Ti3CoRu2Si3 (Amm2)

This crystal was derived from TiCoSi (P-62m) by replacing 66.7% of the Co by Ru in an ordered pattern.

How was it computed?
We optimised the atoms and lattice with plane-wave r2SCAN in VASP, keeping the symmetry. We then ran the hybrid HSE06 (VASP) on the result. For comparison we relaxed it with PBEsol (VASP) and the machine-learned potential SevenNet-0.

Computing times, on virtual CPUs of a shared Intel Xeon server
Method | k-points | One run
r2SCAN (VASP) | 6×6×9 | 3.5 min on 6 CPUs
PBEsol (VASP) | 6×6×9 | 4.1 min on 1 CPU
HSE06 (VASP) | 6×6×8 | 46 min on 16 CPUs
SevenNet-0 | n/a | under 1 s on 1 CPU
One run is the wall time to compute the 9-atom cell from scratch, at fixed geometry with those k-points, plus any analysis of its bands, orbitals and charges, which differs between methods. HSE06 (VASP) takes its exact exchange from every second k-point along each axis.

A machine-learned potential finds that this structure, once disturbed, distorts and gains at least 20 meV per atom. The properties listed below are for a state with no moment on Co. HSE06 tends to make a metal's bands too wide and its moments too large, so a GGA is often nearer to measurement. The density of states is a broadened average over interpolated bands, and can be 20% or more from the value at the Fermi level itself. A review of the runs doubts the density of states, as the average over energy may be far from the value at the Fermi level itself, and can even change the other way.

What does the calculation predict?
Method | Formation energy (eV/atom) | Volume per atom (Å³) | Bulk modulus (GPa) | Density of states within 0.4 eV of E_F (states/eV per atom)
r2SCAN | −0.836 | 13.73 | n/a | 0.59
HSE06 | n/a | n/a | n/a | 0.36
PBEsol | −0.867 | 13.51 | n/a | 0.67
SevenNet-0 | −0.866 | 13.93 | 193 | n/a

It has no band gap in r2SCAN, and the states at the Fermi level are mainly Ti d, Ru d and Co d. It has none in HSE06 either.

What is known of its stability?
At 0 K, SevenNet-0 finds it unstable, with imaginary vibration in a supercell of 72 atoms (down to 68i cm⁻¹).

Where are the atoms?
The crystal is orthorhombic (Amm2). Its primitive cell in POSCAR format:
Ti3CoRu2Si3
1.0
6.2104 0 0
-3.1052 5.5117 0
0 0 3.6095
Si Ti Co Ru
3 3 1 2
Direct
0.9756 0 0
0.3479 0.6767 0.5
0.6711 0.3233 0.5
0.4211 0 0
0.5808 0.5699 0
0.0109 0.4301 0
0.7491 0 0.5
0.2454 0.2473 0.5
0.9981 0.7527 0.5